Mg4NiRh (Cmmm)

This crystal was built from Mg2Rh (I4/mmm) by replacing 50% of the Rh by Ni in an ordered pattern.

Our DFT code relaxed the cell in r2SCAN, with our DFT code's soft PAW datasets, plane waves to 500 eV, Gaussian smearing of 0.1 eV. A copy was also relaxed with the hybrid HSE06 (our DFT code), PBEsol (our DFT code) and the machine-learned potential PET-OMat-S.

Computing times, on virtual CPUs of a shared AMD EPYC server
Method | k-points | One run
r2SCAN (our DFT code) | 10×9×8 | 84 s on 1 CPU
r2SCAN (VASP) | 10×9×8 | not given
PBEsol (our DFT code) | 10×9×8 | 56 s on 1 CPU
r2SCAN (our DFT code, second run) | 10×9×8 | 2.2 min on 2 CPUs
r2SCAN-L (VASP) | 10×9×8 | not given
HSE06 (our DFT code) | 8×7×7 | 69 s on 4 CPUs
HISS (our DFT code) | 8×7×7 | 69 s on 4 CPUs
PET-OMat-S | n/a | under 1 s on 1 CPU
One run is the wall time to compute the 6-atom cell from scratch, at fixed geometry with those k-points, plus any analysis of its bands, orbitals and charges, which differs between methods.

The properties listed below are for a state with no moment on Ni. HSE06 tends to make a metal's bands too wide and its moments too large, so a GGA is often nearer to measurement. The density of states is a broadened average over interpolated bands, and can be 20% or more from the value at the Fermi level itself.

Property | r2SCAN | HSE06 | PBEsol | PET-OMat-S
Formation energy (eV/atom) | −0.255 | −0.341 | −0.227 | −0.262
Volume per atom (Å³) | 16.77 | 16.88 | 16.74 | 16.99
Bulk modulus (GPa) | n/a | 62 | 60 | 62
Density of states at E_F (states/eV per atom) | 0.36 | 0.24 | 0.40 | n/a
Shear modulus (GPa) | n/a | 45 | 32 | 37
Debye temperature from elasticity (K) | n/a | 417 | 356 | 381
Highest phonon at Γ (cm⁻¹) | 318 | 314 | 313 | 305

It has no band gap in r2SCAN. It has none in HSE06 or HISS either.

At 0 K, r2SCAN finds no imaginary vibration at the zone centre.

Orthorhombic, Cmmm (No. 65), with a = 4.356 Å, b = 10.612 Å, c = 4.354 Å
Mg 4j (0, 0.1418, 1/2), 4i (0, 0.3594, 0)
Ni 2a (0, 0, 0)
Rh 2c (0, 1/2, 1/2)